Computed properties of Rb2NaIrCl6 (I4/m)

The starting structure is a calculated one from the Open Quantum Materials Database.

PBEsol: plane-wave DFT (our DFT code), gave the structure
HSE06: hybrid DFT (our DFT code), relaxed for itself
PET-MAD-S 1.6: machine-learned potential, relaxed for itself

Computing times, on virtual CPUs of a shared Intel Xeon server
Method | k-points | One run
PBEsol (our DFT code) | 5×5×5 | 51 s on 1 CPU
rMS-RPBEl (VASP) | 5×5×5 | not given
r2SCAN (our DFT code) | 5×5×5 | 1.8 min on 1 CPU
HSE06 (our DFT code) | 3×3×3 | 2.8 min on 1 CPU
SCAN0 (VASP) | 3×3×3 | not given
PET-MAD-S 1.6 | n/a | under 1 s on 1 CPU
One run is the wall time to compute the 10-atom cell from scratch, at fixed geometry with those k-points, plus any analysis of its bands, orbitals and charges, which differs between methods. Semilocal runs correct the energies, forces and stresses of HSE06 (our DFT code) and SCAN0 (VASP) for a coarse k-mesh, and a single run's time leaves them out.

Spin-orbit coupling is left out of the properties listed below, though the crystal holds Ir. The HSE06 k-mesh is coarse, which can put its gap about 0.05 eV off.

The crystal is tetragonal (I4/m). Its primitive cell in POSCAR format:
Rb2NaIrCl6
1.0
-3.5327 3.5327 5.1264
3.5327 -3.5327 5.1264
3.5327 3.5327 -5.1264
Na Cl Rb Ir
1 6 2 1
Direct
0 0 0
0.2715 0.2715 0
0.7285 0.7285 0
0.307 0.2312 0.5383
0.693 0.7688 0.4617
0.2312 0.693 0.9242
0.7688 0.307 0.0758
0.75 0.25 0.5
0.25 0.75 0.5
0.5 0.5 0

Property | Method and value
Band gap (eV) | PBEsol gives 1.58, HSE06 gives 3.20
Formation energy (eV/atom) | PBEsol gives −1.420, HSE06 gives −1.524, PET-MAD-S 1.6 gives −1.658
Volume per atom (Å³) | PBEsol gives 25.59, HSE06 gives 26.73, PET-MAD-S 1.6 gives 25.99
Mean static permittivity | PBEsol gives 7.1
Bulk modulus (GPa) | PBEsol gives 24, HSE06 gives 22, PET-MAD-S 1.6 gives 27

In PBEsol the gap is direct; the valence edge is mainly Ir d and Cl p; the conduction edge is mainly Ir d and Cl p. SCAN0 typically makes a semiconductor's gap 0.7 eV too wide. The hybrid SCAN0 in the program VASP disagrees on the band gap, giving 4.31 eV. rMS-RPBEl in the program VASP disagrees on the volume per atom, giving 29.11 Å³.

At 0 K, PBEsol finds no imaginary vibration at the zone centre.